Relaxed structures: ZrC

In ZrC, a fraction x of the C atoms was replaced by P. Every composition used one cell of 8 atoms with 4 of these sites, and the atoms and the lattice relaxed.

ZrC (Fm-3m), relaxed in MS0 (VASP):
{"group": "Fm-3m", "cell": {"a": 4.707}, "sites": [["C", "4b", 0, 0, 0.5], ["Zr", "4a", 0, 0, 0]]}

Zr4C3P (Pm-3m), relaxed in PBEsol (VASP):
{"group": "Pm-3m", "cell": {"a": 4.833}, "sites": [["C", "3d", 0, 0, 0.5], ["P", "1b", 0.5, 0.5, 0.5], ["Zr", "1a", 0, 0, 0], ["Zr", "3c", 0, 0.5, 0.5]]}

Zr4C3P (Pm-3m), relaxed in LDA (Quantum ESPRESSO):
{"group": "Pm-3m", "cell": {"a": 4.801}, "sites": [["C", "3d", 0, 0, 0.5], ["P", "1b", 0.5, 0.5, 0.5], ["Zr", "1a", 0, 0, 0], ["Zr", "3c", 0, 0.5, 0.5]]}

Zr4C3P (Pm-3m), relaxed in MS0 (VASP):
{"group": "Pm-3m", "cell": {"a": 4.871}, "sites": [["C", "3d", 0, 0, 0.5], ["P", "1b", 0.5, 0.5, 0.5], ["Zr", "1a", 0, 0, 0], ["Zr", "3c", 0, 0.5, 0.5]]}

Zr4C3P (Pm-3m), relaxed in LAK (VASP):
{"group": "Pm-3m", "cell": {"a": 4.911}, "sites": [["C", "3d", 0, 0, 0.5], ["P", "1b", 0.5, 0.5, 0.5], ["Zr", "1a", 0, 0, 0], ["Zr", "3c", 0, 0.5, 0.5]]}

Zr4C3P (Pm-3m), relaxed in HSE06 (VASP):
{"group": "Pm-3m", "cell": {"a": 4.854}, "sites": [["C", "3d", 0, 0, 0.5], ["P", "1b", 0.5, 0.5, 0.5], ["Zr", "1a", 0, 0, 0], ["Zr", "3c", 0, 0.5, 0.5]]}

Zr4C3P (Pm-3m), relaxed in WC (SIESTA):
{"group": "Pm-3m", "cell": {"a": 4.844}, "sites": [["C", "3d", 0, 0, 0.5], ["P", "1b", 0.5, 0.5, 0.5], ["Zr", "1a", 0, 0, 0], ["Zr", "3c", 0, 0.5, 0.5]]}

Zr2CP (P4/mmm), relaxed in r2SCAN (VASP):
{"group": "P4/mmm", "cell": {"a": 3.559, "c": 5.018}, "sites": [["C", "1c", 0.5, 0.5, 0], ["P", "1b", 0, 0, 0.5], ["Zr", "1a", 0, 0, 0], ["Zr", "1d", 0.5, 0.5, 0.5]]}

Zr2CP (P4/mmm), relaxed in MS0 (VASP):
{"group": "P4/mmm", "cell": {"a": 3.556, "c": 5.016}, "sites": [["C", "1c", 0.5, 0.5, 0], ["P", "1b", 0, 0, 0.5], ["Zr", "1a", 0, 0, 0], ["Zr", "1d", 0.5, 0.5, 0.5]]}

Zr4CP3 (Pm-3m), unstable to distortion according to a learned potential, relaxed in PBEsol (VASP):
{"group": "Pm-3m", "cell": {"a": 5.116}, "sites": [["C", "1a", 0, 0, 0], ["P", "3c", 0, 0.5, 0.5], ["Zr", "1b", 0.5, 0.5, 0.5], ["Zr", "3d", 0, 0, 0.5]]}

Zr4CP3 (Pm-3m), unstable to distortion according to a learned potential, relaxed in MS0 (VASP):
{"group": "Pm-3m", "cell": {"a": 5.163}, "sites": [["C", "1a", 0, 0, 0], ["P", "3c", 0, 0.5, 0.5], ["Zr", "1b", 0.5, 0.5, 0.5], ["Zr", "3d", 0, 0, 0.5]]}

ZrP (Fm-3m), relaxed in r2SCAN (VASP):
{"group": "Fm-3m", "cell": {"a": 5.29}, "sites": [["P", "4b", 0, 0, 0.5], ["Zr", "4a", 0, 0, 0]]}

ZrP (Fm-3m), relaxed in MS0 (VASP):
{"group": "Fm-3m", "cell": {"a": 5.288}, "sites": [["P", "4b", 0, 0, 0.5], ["Zr", "4a", 0, 0, 0]]}
